Relaxed structures: RbKCa2Sb2

One point defect at a time was put into RbKCa2Sb2: K vacancy; Rb-on-K antisite; Rb vacancy. The perfect cell has 24 atoms. Its lattice was held, and the atoms relaxed.

RbKCa2Sb2 (P4mm), relaxed in SOGGA11 (VASP):
{"group": "P4mm", "cell": {"a": 5.577, "c": 8.655}, "sites": [["Ca", "2c", 0, 0.5, 0.3667], ["K", "1b", 0.5, 0.5, 0.7312], ["Rb", "1a", 0, 0, 0.9951], ["Sb", "1a", 0, 0, 0.5571], ["Sb", "1b", 0.5, 0.5, 0.1747]]}

RbKCa2Sb2 (P4mm), relaxed in LDA (SIESTA):
{"group": "P4mm", "cell": {"a": 5.203, "c": 8.164}, "sites": [["Ca", "2c", 0, 0.5, 0.3657], ["K", "1b", 0.5, 0.5, 0.7296], ["Rb", "1a", 0, 0, 0.0013], ["Sb", "1a", 0, 0, 0.5694], ["Sb", "1b", 0.5, 0.5, 0.1599]]}

A neutral Rb-on-K antisite in RbKCa2Sb2 (P4mm), 24-atom cell, relaxed in r2SCAN (VASP):
{"group": "I4mm", "cell": {"a": 10.739, "c": 16.782}, "sites": [["Ca", "8d", 0, 0.2501, 0.0669], ["Ca", "8d", 0, 0.2503, 0.5675], ["K", "2a", 0, 0, 0.8852], ["K", "4b", 0, 0.5, 0.3844], ["Rb", "2a", 0, 0, 0.3839], ["Rb", "8c", 0.2495, 0.2495, 0.7501], ["Sb", "2a", 0, 0, 0.165], ["Sb", "2a", 0, 0, 0.6677], ["Sb", "4b", 0, 0.5, 0.1678], ["Sb", "8c", 0.2499, 0.2499, 0.9681]]}

A neutral Rb-on-K antisite in RbKCa2Sb2 (P4mm), 24-atom cell, relaxed in PBEsol (VASP):
{"group": "I4mm", "cell": {"a": 10.612, "c": 16.594}, "sites": [["Ca", "8d", 0, 0.2501, 0.067], ["Ca", "8d", 0, 0.2502, 0.5675], ["K", "2a", 0, 0, 0.8856], ["K", "4b", 0, 0.5, 0.3848], ["Rb", "2a", 0, 0, 0.3843], ["Rb", "8c", 0.2494, 0.2494, 0.7497], ["Sb", "2a", 0, 0, 0.166], ["Sb", "2a", 0, 0, 0.6684], ["Sb", "4b", 0, 0.5, 0.1686], ["Sb", "8c", 0.2498, 0.2498, 0.9673]]}

A neutral Rb-on-K antisite in RbKCa2Sb2 (P4mm), 24-atom cell, relaxed in SOGGA11 (VASP):
{"group": "I4mm", "cell": {"a": 11.154, "c": 17.311}, "sites": [["Ca", "8d", 0, 0.2502, 0.0666], ["Ca", "8d", 0, 0.2503, 0.567], ["K", "2a", 0, 0, 0.8861], ["K", "4b", 0, 0.5, 0.3845], ["Rb", "2a", 0, 0, 0.381], ["Rb", "8c", 0.2482, 0.2482, 0.7523], ["Sb", "2a", 0, 0, 0.1596], ["Sb", "2a", 0, 0, 0.6631], ["Sb", "4b", 0, 0.5, 0.1632], ["Sb", "8c", 0.2497, 0.2497, 0.9719]]}

A neutral Rb-on-K antisite in RbKCa2Sb2 (P4mm), 24-atom cell, relaxed in LDA (SIESTA):
{"group": "I4mm", "cell": {"a": 10.407, "c": 16.328}, "sites": [["Ca", "8d", 0, 0.2502, 0.0669], ["Ca", "8d", 0, 0.2503, 0.5675], ["K", "2a", 0, 0, 0.8861], ["K", "4b", 0, 0.5, 0.3853], ["Rb", "2a", 0, 0, 0.3849], ["Rb", "8c", 0.2495, 0.2495, 0.7492], ["Sb", "2a", 0, 0, 0.1677], ["Sb", "2a", 0, 0, 0.6702], ["Sb", "4b", 0, 0.5, 0.1704], ["Sb", "8c", 0.2498, 0.2498, 0.9655]]}

A neutral Rb vacancy in RbKCa2Sb2 (P4mm), 24-atom cell, spin-polarized, relaxed in r2SCAN (VASP):
{"group": "I4mm", "cell": {"a": 10.739, "c": 16.782}, "sites": [["Ca", "8d", 0, 0.2463, 0.8214], ["Ca", "8d", 0, 0.2535, 0.3164], ["K", "8c", 0.2422, 0.2422, 0.1307], ["Rb", "2a", 0, 0, 0.5023], ["Rb", "4b", 0, 0.5, 0.001], ["Sb", "2a", 0, 0, 0.218], ["Sb", "2a", 0, 0, 0.7186], ["Sb", "4b", 0, 0.5, 0.2184], ["Sb", "8c", 0.2449, 0.2449, 0.4163]]}

A neutral Rb vacancy in RbKCa2Sb2 (P4mm), 24-atom cell, spin-polarized, relaxed in PBEsol (VASP) (doubtful):
{"group": "I4mm", "cell": {"a": 10.612, "c": 16.594}, "sites": [["Ca", "8d", 0, 0.2462, 0.8204], ["Ca", "8d", 0, 0.2522, 0.3172], ["K", "8c", 0.2383, 0.2383, 0.1308], ["Rb", "2a", 0, 0, 0.5017], ["Rb", "4b", 0, 0.5, 0.0003], ["Sb", "2a", 0, 0, 0.2189], ["Sb", "2a", 0, 0, 0.7169], ["Sb", "4b", 0, 0.5, 0.2177], ["Sb", "8c", 0.246, 0.246, 0.4175]]}

A neutral Rb vacancy in RbKCa2Sb2 (P4mm), 24-atom cell, spin-polarized, relaxed in SOGGA11 (VASP) (doubtful):
{"group": "I4mm", "cell": {"a": 11.154, "c": 17.311}, "sites": [["Ca", "8d", 0, 0.2464, 0.8202], ["Ca", "8d", 0, 0.2508, 0.3163], ["K", "8c", 0.2417, 0.2417, 0.1321], ["Rb", "2a", 0, 0, 0.5033], ["Rb", "4b", 0, 0.5, 0.003], ["Sb", "2a", 0, 0, 0.2202], ["Sb", "2a", 0, 0, 0.7212], ["Sb", "4b", 0, 0.5, 0.2224], ["Sb", "8c", 0.2461, 0.2461, 0.4118]]}

A neutral Rb vacancy in RbKCa2Sb2 (P4mm), 24-atom cell, spin-polarized, relaxed in LDA (SIESTA) (doubtful):
{"group": "I4mm", "cell": {"a": 10.407, "c": 16.328}, "sites": [["Ca", "8d", 0, 0.2462, 0.8208], ["Ca", "8d", 0, 0.2515, 0.3166], ["K", "8c", 0.2403, 0.2403, 0.1318], ["Rb", "2a", 0, 0, 0.5005], ["Rb", "4b", 0, 0.5, 0.4997], ["Sb", "2a", 0, 0, 0.2153], ["Sb", "2a", 0, 0, 0.715], ["Sb", "4b", 0, 0.5, 0.2162], ["Sb", "8c", 0.2458, 0.2458, 0.4194]]}
